Relaxed structures: In2Ga2S3Se

Biaxial strain was applied to In2Ga2S3Se in the (0001) plane. Positive strain is tensile. The atoms and the rest of the lattice relaxed, so that the only stress is the imposed one.

In2Ga2S3Se (R3m), relaxed in r2SCAN+D3(BJ)+SOC (our DFT code):
{"group": "R3m", "cell": {"a": 3.773, "c": 48.142}, "sites": [["Ga", "3a", 0, 0, 0.4765], ["Ga", "3a", 0, 0, 0.5269], ["In", "3a", 0, 0, 0.028], ["In", "3a", 0, 0, 0.9702], ["S", "3a", 0, 0, 0.3869], ["S", "3a", 0, 0, 0.6115], ["S", "3a", 0, 0, 0.8805], ["Se", "3a", 0, 0, 0.1195]]}

In2Ga2S3Se (R3m), relaxed in HSE06+D3(BJ) (our DFT code):
{"group": "R3m", "cell": {"a": 3.744, "c": 47.061}, "sites": [["Ga", "3a", 0, 0, 0.4759], ["Ga", "3a", 0, 0, 0.5274], ["In", "3a", 0, 0, 0.0286], ["In", "3a", 0, 0, 0.9699], ["S", "3a", 0, 0, 0.3879], ["S", "3a", 0, 0, 0.6107], ["S", "3a", 0, 0, 0.8815], ["Se", "3a", 0, 0, 0.1182]]}

In2Ga2S3Se (R3m), relaxed in optB88-vdW (CP2K):
{"group": "R3m", "cell": {"a": 3.844, "c": 48.129}, "sites": [["Ga", "3a", 0, 0, 0.4723], ["Ga", "3a", 0, 0, 0.5237], ["In", "3a", 0, 0, 0.0305], ["In", "3a", 0, 0, 0.9718], ["S", "3a", 0, 0, 0.1183], ["S", "3a", 0, 0, 0.3896], ["S", "3a", 0, 0, 0.6124], ["Se", "3a", 0, 0, 0.8814]]}

In2Ga2S3Se (R3m), -1% biaxial strain in the (0001) plane, relaxed in r2SCAN+D3(BJ) (our DFT code):
{"group": "R3m", "cell": {"a": 3.736, "c": 48.444}, "sites": [["Ga", "3a", 0, 0, 0.4766], ["Ga", "3a", 0, 0, 0.5267], ["In", "3a", 0, 0, 0.0279], ["In", "3a", 0, 0, 0.9704], ["S", "3a", 0, 0, 0.387], ["S", "3a", 0, 0, 0.6114], ["S", "3a", 0, 0, 0.8805], ["Se", "3a", 0, 0, 0.1194]]}

In2Ga2S3Se (R3m), -1% biaxial strain in the (0001) plane, relaxed in rVV10 (our DFT code):
{"group": "R3m", "cell": {"a": 3.817, "c": 48.306}, "sites": [["Ga", "3a", 0, 0, 0.4727], ["Ga", "3a", 0, 0, 0.5238], ["In", "3a", 0, 0, 0.0302], ["In", "3a", 0, 0, 0.9716], ["S", "3a", 0, 0, 0.1185], ["S", "3a", 0, 0, 0.3895], ["S", "3a", 0, 0, 0.6121], ["Se", "3a", 0, 0, 0.8817]]}

In2Ga2S3Se (R3m), -1% biaxial strain in the (0001) plane, relaxed in r2SCAN+D3(BJ)+SOC (our DFT code):
{"group": "R3m", "cell": {"a": 3.735, "c": 48.442}, "sites": [["Ga", "3a", 0, 0, 0.4733], ["Ga", "3a", 0, 0, 0.5234], ["In", "3a", 0, 0, 0.0296], ["In", "3a", 0, 0, 0.9721], ["S", "3a", 0, 0, 0.1195], ["S", "3a", 0, 0, 0.3886], ["S", "3a", 0, 0, 0.613], ["Se", "3a", 0, 0, 0.8806]]}

In2Ga2S3Se (R3m), -1% biaxial strain in the (0001) plane, relaxed in HSE06+D3(BJ) (our DFT code):
{"group": "R3m", "cell": {"a": 3.707, "c": 47.347}, "sites": [["Ga", "3a", 0, 0, 0.476], ["Ga", "3a", 0, 0, 0.5272], ["In", "3a", 0, 0, 0.0284], ["In", "3a", 0, 0, 0.9701], ["S", "3a", 0, 0, 0.3881], ["S", "3a", 0, 0, 0.6106], ["S", "3a", 0, 0, 0.8816], ["Se", "3a", 0, 0, 0.118]]}

In2Ga2S3Se (R3m), -1% biaxial strain in the (0001) plane, relaxed in optB88-vdW (CP2K):
{"group": "R3m", "cell": {"a": 3.806, "c": 48.577}, "sites": [["Ga", "3a", 0, 0, 0.4761], ["Ga", "3a", 0, 0, 0.5269], ["In", "3a", 0, 0, 0.0284], ["In", "3a", 0, 0, 0.9702], ["S", "3a", 0, 0, 0.388], ["S", "3a", 0, 0, 0.6108], ["S", "3a", 0, 0, 0.8813], ["Se", "3a", 0, 0, 0.1183]]}

In2Ga2S3Se (R3m), +1% biaxial strain in the (0001) plane, relaxed in r2SCAN+D3(BJ) (our DFT code):
{"group": "R3m", "cell": {"a": 3.812, "c": 47.835}, "sites": [["Ga", "3a", 0, 0, 0.4764], ["Ga", "3a", 0, 0, 0.5271], ["In", "3a", 0, 0, 0.0282], ["In", "3a", 0, 0, 0.97], ["S", "3a", 0, 0, 0.3868], ["S", "3a", 0, 0, 0.6116], ["S", "3a", 0, 0, 0.8804], ["Se", "3a", 0, 0, 0.1196]]}

In2Ga2S3Se (R3m), +1% biaxial strain in the (0001) plane, relaxed in rVV10 (our DFT code):
{"group": "R3m", "cell": {"a": 3.894, "c": 47.659}, "sites": [["Ga", "3a", 0, 0, 0.4759], ["Ga", "3a", 0, 0, 0.5278], ["In", "3a", 0, 0, 0.0288], ["In", "3a", 0, 0, 0.9693], ["S", "3a", 0, 0, 0.3877], ["S", "3a", 0, 0, 0.6107], ["S", "3a", 0, 0, 0.8814], ["Se", "3a", 0, 0, 0.1185]]}

In2Ga2S3Se (R3m), +1% biaxial strain in the (0001) plane, relaxed in r2SCAN+D3(BJ)+SOC (our DFT code):
{"group": "R3m", "cell": {"a": 3.811, "c": 47.833}, "sites": [["Ga", "3a", 0, 0, 0.4764], ["Ga", "3a", 0, 0, 0.5271], ["In", "3a", 0, 0, 0.0282], ["In", "3a", 0, 0, 0.97], ["S", "3a", 0, 0, 0.3867], ["S", "3a", 0, 0, 0.6116], ["S", "3a", 0, 0, 0.8804], ["Se", "3a", 0, 0, 0.1196]]}

In2Ga2S3Se (R3m), +1% biaxial strain in the (0001) plane, relaxed in HSE06+D3(BJ) (our DFT code):
{"group": "R3m", "cell": {"a": 3.782, "c": 46.785}, "sites": [["Ga", "3a", 0, 0, 0.4724], ["Ga", "3a", 0, 0, 0.5243], ["In", "3a", 0, 0, 0.0304], ["In", "3a", 0, 0, 0.9712], ["S", "3a", 0, 0, 0.1186], ["S", "3a", 0, 0, 0.3892], ["S", "3a", 0, 0, 0.6123], ["Se", "3a", 0, 0, 0.8817]]}

In2Ga2S3Se (R3m), +1% biaxial strain in the (0001) plane, relaxed in optB88-vdW (CP2K):
{"group": "R3m", "cell": {"a": 3.883, "c": 47.804}, "sites": [["Ga", "3a", 0, 0, 0.4722], ["Ga", "3a", 0, 0, 0.524], ["In", "3a", 0, 0, 0.0306], ["In", "3a", 0, 0, 0.9714], ["S", "3a", 0, 0, 0.1185], ["S", "3a", 0, 0, 0.3894], ["S", "3a", 0, 0, 0.6124], ["Se", "3a", 0, 0, 0.8814]]}

In2Ga2S3Se (R3m), +2% biaxial strain in the (0001) plane, relaxed in r2SCAN+D3(BJ) (our DFT code):
{"group": "R3m", "cell": {"a": 3.849, "c": 47.51}, "sites": [["Ga", "3a", 0, 0, 0.4763], ["Ga", "3a", 0, 0, 0.5273], ["In", "3a", 0, 0, 0.0284], ["In", "3a", 0, 0, 0.9697], ["S", "3a", 0, 0, 0.3867], ["S", "3a", 0, 0, 0.6116], ["S", "3a", 0, 0, 0.8803], ["Se", "3a", 0, 0, 0.1197]]}

In2Ga2S3Se (R3m), +2% biaxial strain in the (0001) plane, relaxed in rVV10 (our DFT code):
{"group": "R3m", "cell": {"a": 3.933, "c": 47.311}, "sites": [["Ga", "3a", 0, 0, 0.472], ["Ga", "3a", 0, 0, 0.5243], ["In", "3a", 0, 0, 0.0309], ["In", "3a", 0, 0, 0.971], ["S", "3a", 0, 0, 0.1187], ["S", "3a", 0, 0, 0.3893], ["S", "3a", 0, 0, 0.6124], ["Se", "3a", 0, 0, 0.8815]]}

In2Ga2S3Se (R3m), +2% biaxial strain in the (0001) plane, relaxed in r2SCAN+D3(BJ)+SOC (our DFT code):
{"group": "R3m", "cell": {"a": 3.849, "c": 47.508}, "sites": [["Ga", "3a", 0, 0, 0.4763], ["Ga", "3a", 0, 0, 0.5273], ["In", "3a", 0, 0, 0.0284], ["In", "3a", 0, 0, 0.9697], ["S", "3a", 0, 0, 0.3866], ["S", "3a", 0, 0, 0.6117], ["S", "3a", 0, 0, 0.8803], ["Se", "3a", 0, 0, 0.1197]]}

In2Ga2S3Se (R3m), +2% biaxial strain in the (0001) plane, relaxed in HSE06+D3(BJ) (our DFT code):
{"group": "R3m", "cell": {"a": 3.819, "c": 46.486}, "sites": [["Ga", "3a", 0, 0, 0.4756], ["Ga", "3a", 0, 0, 0.5278], ["In", "3a", 0, 0, 0.029], ["In", "3a", 0, 0, 0.9694], ["S", "3a", 0, 0, 0.3876], ["S", "3a", 0, 0, 0.6109], ["S", "3a", 0, 0, 0.8812], ["Se", "3a", 0, 0, 0.1185]]}

In2Ga2S3Se (R3m), +2% biaxial strain in the (0001) plane, relaxed in optB88-vdW (CP2K):
{"group": "R3m", "cell": {"a": 3.921, "c": 47.476}, "sites": [["Ga", "3a", 0, 0, 0.4759], ["Ga", "3a", 0, 0, 0.528], ["In", "3a", 0, 0, 0.0288], ["In", "3a", 0, 0, 0.9692], ["S", "3a", 0, 0, 0.3875], ["S", "3a", 0, 0, 0.6107], ["S", "3a", 0, 0, 0.8814], ["Se", "3a", 0, 0, 0.1186]]}

In2Ga2S3Se (R3m), +2% biaxial strain in the (0001) plane, other dimensions held, relaxed in r2SCAN+D3(BJ) (our DFT code):
{"group": "R3m", "cell": {"a": 3.849, "c": 48.145}, "sites": [["Ga", "3a", 0, 0, 0.4765], ["Ga", "3a", 0, 0, 0.527], ["In", "3a", 0, 0, 0.0281], ["In", "3a", 0, 0, 0.97], ["S", "3a", 0, 0, 0.3861], ["S", "3a", 0, 0, 0.6122], ["S", "3a", 0, 0, 0.8798], ["Se", "3a", 0, 0, 0.1202]]}

In2Ga2S3Se (R3m), +2% biaxial strain in the (0001) plane, other dimensions held, relaxed in rVV10 (our DFT code):
{"group": "R3m", "cell": {"a": 3.933, "c": 47.99}, "sites": [["Ga", "3a", 0, 0, 0.4723], ["Ga", "3a", 0, 0, 0.524], ["In", "3a", 0, 0, 0.0306], ["In", "3a", 0, 0, 0.9713], ["S", "3a", 0, 0, 0.1192], ["S", "3a", 0, 0, 0.3887], ["S", "3a", 0, 0, 0.6129], ["Se", "3a", 0, 0, 0.881]]}

In2Ga2S3Se (R3m), +2% biaxial strain in the (0001) plane, other dimensions held, relaxed in r2SCAN+D3(BJ)+SOC (our DFT code):
{"group": "R3m", "cell": {"a": 3.849, "c": 48.143}, "sites": [["Ga", "3a", 0, 0, 0.4765], ["Ga", "3a", 0, 0, 0.527], ["In", "3a", 0, 0, 0.0281], ["In", "3a", 0, 0, 0.9701], ["S", "3a", 0, 0, 0.386], ["S", "3a", 0, 0, 0.6122], ["S", "3a", 0, 0, 0.8798], ["Se", "3a", 0, 0, 0.1202]]}

In2Ga2S3Se (R3m), +2% biaxial strain in the (0001) plane, other dimensions held, relaxed in HSE06+D3(BJ) (our DFT code):
{"group": "R3m", "cell": {"a": 3.819, "c": 47.075}, "sites": [["Ga", "3a", 0, 0, 0.4758], ["Ga", "3a", 0, 0, 0.5275], ["In", "3a", 0, 0, 0.0287], ["In", "3a", 0, 0, 0.9697], ["S", "3a", 0, 0, 0.3871], ["S", "3a", 0, 0, 0.6114], ["S", "3a", 0, 0, 0.8808], ["Se", "3a", 0, 0, 0.1189]]}

In2Ga2S3Se (R3m), +2% biaxial strain in the (0001) plane, other dimensions held, relaxed in optB88-vdW (CP2K):
{"group": "R3m", "cell": {"a": 3.921, "c": 48.106}, "sites": [["Ga", "3a", 0, 0, 0.4762], ["Ga", "3a", 0, 0, 0.5278], ["In", "3a", 0, 0, 0.0284], ["In", "3a", 0, 0, 0.9694], ["S", "3a", 0, 0, 0.3869], ["S", "3a", 0, 0, 0.6111], ["S", "3a", 0, 0, 0.8811], ["Se", "3a", 0, 0, 0.1191]]}
